Computed properties of Mo2CrN3 (R-3c)

Mo2CrN3 was derived from Mo2CrN3 (R-3; itself made from MoN by substitution) by rearranging the Cr and Mo atoms into a pattern of space group R-3c.

VASP relaxed the cell in PBEsol, with PBE PAW potentials (N, Cr_pv, Mo_sv), a 520 eV cutoff, Gaussian smearing of 0.1 eV. A copy was also relaxed with the machine-learned potential MACE-MPA-0.

Computing times, on virtual CPUs of a shared server
Method | k-points | One run
PBEsol (VASP) | 9×9×9 | 1.8 min on 6 CPUs
r2SCAN (VASP) | 9×9×9 | 2.4 min on 8 CPUs
MACE-MPA-0 | n/a | 1.9 s on 1 CPU
One run is the wall time to compute the 12-atom cell from scratch, at fixed geometry with those k-points, plus any analysis of its bands, orbitals and charges, which differs between methods.

A machine-learned potential finds that this structure, once disturbed, distorts and gains at least 11 meV per atom. The properties listed below are for a state with no moment on Cr. The density of states is a broadened average over interpolated bands, and can be 20% or more from the value at the Fermi level itself.

The crystal is trigonal, R-3c (No. 167, hexagonal axes), with a = 4.832 Å, c = 16.433 Å. Its sites are N 18e (0, 0.3420, 1/4); Cr 6b (0, 0, 0); Mo 12c (0, 0, 0.1660).

Property | PBEsol | MACE-MPA-0
Formation energy (eV/atom) | −0.623 | −0.387
Volume per atom (Å³) | 9.23 | 9.44
Bulk modulus (GPa) | n/a | 359
Density of states within 0.4 eV of E_F (states/eV per atom) | 0.63 | n/a

It has no band gap in PBEsol, and the states at the Fermi level are mainly Cr d and Mo d.

At 0 K, MACE-MPA-0 finds no imaginary vibration in a supercell of 48 atoms. In PBEsol another ordering, of space group R-3, lies 13 meV/atom lower.